Relaxed structures: HfZrNi6

A uniaxial stress strained HfZrNi6 along [11-20]. Positive strain is tensile. The atoms and the rest of the lattice relaxed, so that the only stress is the imposed one.

HfZrNi6 (P-6m2), +1% uniaxial strain along [11-20], relaxed in PBE (Quantum ESPRESSO) (doubtful):
{"group": "Amm2", "cell": {"a": 4.291, "b": 5.351, "c": 9.145}, "sites": [["Hf", "2b", 0.5, 0, 0.6657], ["Ni", "2a", 0, 0, 0.8429], ["Ni", "2b", 0.5, 0, 0.1565], ["Ni", "4d", 0, 0.2341, 0.0787], ["Ni", "4e", 0.5, 0.2331, 0.9215], ["Zr", "2a", 0, 0, 0.3343]]}

HfZrNi6 (P-6m2), +2% uniaxial strain along [11-20], relaxed in PBE (Quantum ESPRESSO) (doubtful):
{"group": "Amm2", "cell": {"a": 4.28, "b": 5.404, "c": 9.113}, "sites": [["Hf", "2b", 0.5, 0, 0.6647], ["Ni", "2a", 0, 0, 0.8426], ["Ni", "2b", 0.5, 0, 0.1568], ["Ni", "4d", 0, 0.2329, 0.0791], ["Ni", "4e", 0.5, 0.2318, 0.9212], ["Zr", "2a", 0, 0, 0.3353]]}

HfZrNi6 (P-6m2), +3% uniaxial strain along [11-20], relaxed in PBE (Quantum ESPRESSO) (doubtful):
{"group": "Amm2", "cell": {"a": 4.269, "b": 5.457, "c": 9.082}, "sites": [["Hf", "2b", 0.5, 0, 0.6638], ["Ni", "2a", 0, 0, 0.8425], ["Ni", "2b", 0.5, 0, 0.1569], ["Ni", "4d", 0, 0.2316, 0.0794], ["Ni", "4e", 0.5, 0.2304, 0.9209], ["Zr", "2a", 0, 0, 0.3362]]}

HfZrNi6 (P-6m2), +3% uniaxial strain along [11-20], other dimensions held, relaxed in PBE (Quantum ESPRESSO) (doubtful):
{"group": "Amm2", "cell": {"a": 4.302, "b": 5.457, "c": 9.176}, "sites": [["Hf", "2b", 0.5, 0, 0.6646], ["Ni", "2a", 0, 0, 0.8429], ["Ni", "2b", 0.5, 0, 0.1565], ["Ni", "4d", 0, 0.2321, 0.079], ["Ni", "4e", 0.5, 0.2309, 0.9214], ["Zr", "2a", 0, 0, 0.3355]]}
